Computed properties of ZrGeSiN4 (I212121)

ZrGeSiN4 was modelled from SnGeSiN4 (I212121; itself made from Si3N4 by substitution) by replacing Sn by Zr.

PBEsol: plane-wave DFT (VASP), gave the structure
HSE06@PBE: hybrid DFT (GPAW), at the PBEsol geometry
PET-OMAD-S: machine-learned potential, relaxed for itself

Computing times, on virtual CPUs of a shared server
Method | k-points | One run
PBEsol (VASP) | 6×6×6 | not given
HSE06@PBE (GPAW) | 3×3×3 | 3.2 min on 4 CPUs
PET-OMAD-S | n/a | under 1 s on 1 CPU
One run is the wall time to compute the 14-atom cell from scratch, at fixed geometry with those k-points, plus any analysis of its bands, orbitals and charges, which differs between methods.

The HSE06@PBE k-mesh misses a band edge, which was reached by a step of 0.16 eV along the PBEsol bands.

The crystal is orthorhombic (I212121). Its primitive cell in POSCAR format:
ZrGeSiN4
1.0
-3.5426 3.6621 -2.9866
3.5426 3.6621 2.9866
3.5426 -3.6621 -2.9866
N Si Ge Zr
8 2 2 2
Direct
0.0294 0.0196 0.4538
0.4758 0.9413 0.4635
0.0242 0.9877 0.9655
0.0221 0.5587 0.5345
0.9342 0.4804 0.0097
0.4706 0.4245 0.4903
0.4779 0.5123 0.0365
0.5658 0.0755 0.0462
0.75 0.4063 0.1563
0.25 0.0937 0.3437
0.3352 0.5852 0.25
0.1648 0.9148 0.75
0.8558 0.25 0.6058
0.6442 0.75 0.8942

Zr has 4 N at 2.11 to 2.14 Å; Si has 4 N at 1.74 to 1.75 Å; Ge has 4 N at 1.84 to 1.88 Å.

Band gap (eV): PBEsol gives 2.61, HSE06@PBE gives 4.03
Formation energy (eV/atom): PBEsol gives −0.938, PET-OMAD-S gives −0.929
Volume per atom (Å³): PBEsol gives 11.07, PET-OMAD-S gives 11.07
Harmonic-mean hole mass (m_e): PBEsol gives 0.94

In PBEsol the gap is indirect; the valence edge is mainly N p; the conduction edge is mainly Zr d.

At 0 K, PET-OMAD-S finds almost no stiffness against one strain.